Computed properties of Ti3HfAl8 (P3m1)

This crystal was built from Sc3HfAl8 (P3m1) by replacing Sc by Ti.

We optimised the atoms and lattice with plane-wave r2SCAN, keeping the symmetry. We then ran the hybrid HSE06 on the result. For comparison we relaxed it with PBEsol and the machine-learned potential MACE-MPA-0.

Computing times, on virtual CPUs of a shared AMD EPYC server
Method | k-points | One run
r2SCAN | 7×7×4 | 63 s on 1 CPU
PBEsol | 7×7×4 | 25 s on 1 CPU
r2SCAN+SOC | 7×7×4 | 1.9 min on 1 CPU
HSE06 | 7×7×4 | 50 s on 6 CPUs
MACE-MPA-0 | n/a | under 1 s on 1 CPU
One run is the wall time to compute the 12-atom cell from scratch, at fixed geometry with those k-points, plus any analysis of its bands, orbitals and charges, which differs between methods.

HSE06 tends to make a metal's bands too wide and its moments too large, so a GGA is often nearer to measurement. The density of states is a broadened average over interpolated bands, and can be 20% or more from the value at the Fermi level itself.

The crystal is trigonal (P3m1). Its primitive cell in POSCAR format:
Ti3HfAl8
1.0
5.1454 0 0
-2.5727 4.456 0
0 0 8.4476
Al Ti Hf
8 3 1
Direct
0.6667 0.3333 0.4331
0.6667 0.3333 0.9345
0.4954 0.5046 0.1859
0.4954 0.9907 0.1859
0.0093 0.5046 0.1859
0.838 0.162 0.6816
0.838 0.6759 0.6816
0.3241 0.162 0.6816
0 0 0.0006
0 0 0.3696
0.3333 0.6667 0.497
0.3333 0.6667 0.87

Property | r2SCAN | HSE06 | PBEsol | MACE-MPA-0
Formation energy (eV/atom) | −0.428 | n/a | −0.363 | −0.366
Volume per atom (Å³) | 16.14 | n/a | 16.00 | 16.43
Bulk modulus (GPa) | n/a | n/a | 119 | 139
Density of states within 0.4 eV of E_F (states/eV per atom) | 0.41 | 0.28 | 0.47 | n/a
Shear modulus (GPa) | n/a | n/a | 88 | 78
Debye temperature from elasticity (K) | n/a | n/a | 568 | 541
Highest phonon at Γ (cm⁻¹) | n/a | n/a | 542 | 483

It has no band gap in r2SCAN, and the states at the Fermi level are mainly Ti d. It has none in HSE06 either.

At 0 K, r2SCAN finds no imaginary vibration in a supercell of 96 atoms.